Relaxed structures: C6N6Se3

In C6N6Se3, every Se atom was replaced by S or Te. Each began in the structure of C6N6Se3, and the atoms and the lattice relaxed within its symmetry.

C6N6S3 (P21/m), relaxed in rVV10:
{"group": "P2_1/m", "cell": {"a": 7.69, "b": 6.032, "c": 10.461, "beta": 92.03}, "sites": [["C", "2e", 0.0575, 0.25, 0.804], ["C", "2e", 0.0726, 0.75, 0.6763], ["C", "2e", 0.093, 0.25, 0.3876], ["C", "2e", 0.2417, 0.25, 0.7995], ["C", "2e", 0.2744, 0.25, 0.555], ["C", "2e", 0.3399, 0.25, 0.6857], ["N", "2e", 0.0939, 0.75, 0.1966], ["N", "2e", 0.109, 0.25, 0.5166], ["N", "2e", 0.2132, 0.75, 0.7222], ["N", "2e", 0.2435, 0.25, 0.32], ["N", "2e", 0.3428, 0.25, 0.9067], ["N", "2e", 0.4872, 0.75, 0.291], ["S", "2e", 0.2689, 0.25, 0.1611], ["S", "2e", 0.4194, 0.25, 0.4301], ["S", "2e", 0.4538, 0.75, 0.1346]]}

C6N6S3 (P21/m), relaxed in r2SCAN+D3(BJ):
{"group": "P2_1/m", "cell": {"a": 7.701, "b": 6.084, "c": 10.488, "beta": 92.66}, "sites": [["C", "2e", 0.0592, 0.25, 0.7983], ["C", "2e", 0.0703, 0.75, 0.6779], ["C", "2e", 0.0944, 0.25, 0.3868], ["C", "2e", 0.2425, 0.25, 0.7955], ["C", "2e", 0.2751, 0.25, 0.5532], ["C", "2e", 0.3402, 0.25, 0.6835], ["N", "2e", 0.0908, 0.75, 0.2041], ["N", "2e", 0.1108, 0.25, 0.5143], ["N", "2e", 0.2096, 0.75, 0.7244], ["N", "2e", 0.2434, 0.25, 0.3208], ["N", "2e", 0.343, 0.25, 0.9022], ["N", "2e", 0.4886, 0.75, 0.2913], ["S", "2e", 0.2669, 0.25, 0.1646], ["S", "2e", 0.4169, 0.25, 0.43], ["S", "2e", 0.4569, 0.75, 0.1373]]}

C6N6Te3 (P21/m), relaxed in rVV10:
{"group": "P2_1/m", "cell": {"a": 7.535, "b": 6.303, "c": 10.749, "beta": 104.05}, "sites": [["C", "2e", 0.0022, 0.25, 0.3341], ["C", "2e", 0.0045, 0.25, 0.7612], ["C", "2e", 0.1747, 0.75, 0.7537], ["C", "2e", 0.1882, 0.25, 0.5303], ["C", "2e", 0.1958, 0.25, 0.7729], ["C", "2e", 0.2755, 0.25, 0.6655], ["N", "2e", 0.0169, 0.25, 0.4643], ["N", "2e", 0.1459, 0.25, 0.282], ["N", "2e", 0.1516, 0.75, 0.2428], ["N", "2e", 0.3091, 0.75, 0.8355], ["N", "2e", 0.3104, 0.25, 0.8918], ["N", "2e", 0.4595, 0.25, 0.6878], ["Te", "2e", 0.2055, 0.25, 0.0759], ["Te", "2e", 0.3862, 0.25, 0.4209], ["Te", "2e", 0.4205, 0.75, 0.1248]]}

C6N6Te3 (P21/m), relaxed in r2SCAN+D3(BJ):
{"group": "P2_1/m", "cell": {"a": 7.489, "b": 6.29, "c": 10.639, "beta": 102.58}, "sites": [["C", "2e", 0.0146, 0.25, 0.77], ["C", "2e", 0.0171, 0.25, 0.3447], ["C", "2e", 0.1588, 0.75, 0.7406], ["C", "2e", 0.2026, 0.25, 0.5373], ["C", "2e", 0.2051, 0.25, 0.7797], ["C", "2e", 0.2872, 0.25, 0.672], ["N", "2e", 0.0318, 0.25, 0.4745], ["N", "2e", 0.1411, 0.75, 0.234], ["N", "2e", 0.1595, 0.25, 0.2897], ["N", "2e", 0.2927, 0.75, 0.8193], ["N", "2e", 0.3186, 0.25, 0.8971], ["N", "2e", 0.4704, 0.25, 0.6935], ["Te", "2e", 0.2181, 0.25, 0.0817], ["Te", "2e", 0.3947, 0.25, 0.4227], ["Te", "2e", 0.4168, 0.75, 0.1222]]}

C6N6Te3 (P21/m), held on the lattice of C6N6Se3, relaxed in rVV10:
{"group": "P2_1/m", "cell": {"a": 7.627, "b": 6.17, "c": 10.462, "beta": 94.42}, "sites": [["C", "2e", 0.0397, 0.25, 0.7942], ["C", "2e", 0.0421, 0.25, 0.3927], ["C", "2e", 0.1295, 0.75, 0.6728], ["C", "2e", 0.2254, 0.25, 0.7994], ["C", "2e", 0.2369, 0.25, 0.5612], ["C", "2e", 0.3192, 0.25, 0.688], ["N", "2e", 0.0675, 0.25, 0.5228], ["N", "2e", 0.1138, 0.75, 0.2117], ["N", "2e", 0.1743, 0.25, 0.3166], ["N", "2e", 0.2597, 0.75, 0.7394], ["N", "2e", 0.3234, 0.25, 0.9119], ["N", "2e", 0.4971, 0.25, 0.6979], ["Te", "2e", 0.2173, 0.25, 0.1025], ["Te", "2e", 0.4124, 0.25, 0.4178], ["Te", "2e", 0.4129, 0.75, 0.1164]]}

C6N6Te3 (P21/m), held on the lattice of C6N6Se3, relaxed in r2SCAN+D3(BJ):
{"group": "P2_1/m", "cell": {"a": 7.612, "b": 6.195, "c": 10.451, "beta": 94.72}, "sites": [["C", "2e", 0.0538, 0.25, 0.799], ["C", "2e", 0.0612, 0.25, 0.3935], ["C", "2e", 0.1096, 0.75, 0.6731], ["C", "2e", 0.239, 0.25, 0.8033], ["C", "2e", 0.2508, 0.25, 0.5646], ["C", "2e", 0.331, 0.25, 0.6921], ["N", "2e", 0.083, 0.25, 0.5229], ["N", "2e", 0.0989, 0.75, 0.2073], ["N", "2e", 0.1948, 0.25, 0.3199], ["N", "2e", 0.2405, 0.75, 0.7378], ["N", "2e", 0.3395, 0.25, 0.9152], ["N", "2e", 0.4913, 0.75, 0.2973], ["Te", "2e", 0.2404, 0.25, 0.1067], ["Te", "2e", 0.402, 0.75, 0.1152], ["Te", "2e", 0.4259, 0.25, 0.4244]]}
